Crystal record: AgCuSn2 (P4/mmm)

This crystal was built from AgInSn2 (P4/mmm) by replacing In by Cu.

Method
Structure relaxed by r2SCAN in our DFT code. Relaxed separately: the hybrid HSE06 (our DFT code), PBEsol (our DFT code) and the machine-learned potential PET-MAD-S 1.6.

Computing times, on virtual CPUs of a shared Intel Xeon server
Method | k-points | One run
r2SCAN (our DFT code) | 11×11×4 | 48 s on 1 CPU
r2SCAN (VASP) | 11×11×4 | not given
PBEsol (our DFT code) | 11×11×4 | 37 s on 1 CPU
SCAN+rVV10 (VASP) | 11×11×4 | not given
r2SCAN+SOC (our DFT code) | 11×11×4 | 1.7 min on 1 CPU
HSE06 (our DFT code) | 9×9×3 | 77 s on 2 CPUs
PET-MAD-S 1.6 | n/a | under 1 s on 1 CPU
One run is the wall time to compute the 4-atom cell from scratch, at fixed geometry with those k-points, plus any analysis of its bands, orbitals and charges, which differs between methods.

A machine-learned potential finds that this structure, once disturbed, distorts and gains at least 89 meV per atom. The Fermi velocity is from interpolated bands, which at times puts it 10 to 20% too low. HSE06 tends to make a metal's bands too wide and its moments too large, so a GGA is often nearer to measurement. The density of states is a broadened average over interpolated bands, and can be 20% or more from the value at the Fermi level itself.

Structure
The crystal is tetragonal (P4/mmm). Its primitive cell in extended XYZ format, in Å:
4
Lattice="3.1338 0 0 0 3.1338 0 0 0 8.185" pbc="T T T"
Ag 0 0 0
Cu 0 0 4.092
Sn 1.567 1.567 2.256
Sn 1.567 1.567 5.929

Properties
Property | r2SCAN | HSE06 | PBEsol | PET-MAD-S 1.6
Formation energy (eV/atom) | 0.231 | 0.138 | 0.113 | 0.214
Volume per atom (Å³) | 20.10 | 20.37 | 19.48 | 20.03
Density of states at E_F (states/eV per atom) | 0.32 | 0.29 | 0.35 | n/a
Highest phonon at Γ (cm⁻¹) | n/a | 115 | 122 | 118
Mean Fermi velocity (10⁵ m/s) | 10.1 | 10.5 | 9.6 | n/a

It has no band gap in r2SCAN. It has none in HSE06 either. BLYP in the program VASP disagrees on the volume per atom, giving 22.69 Å³.

Stability
At 0 K, PBEsol finds almost no stiffness against one strain. In r2SCAN it is unstable against its elements.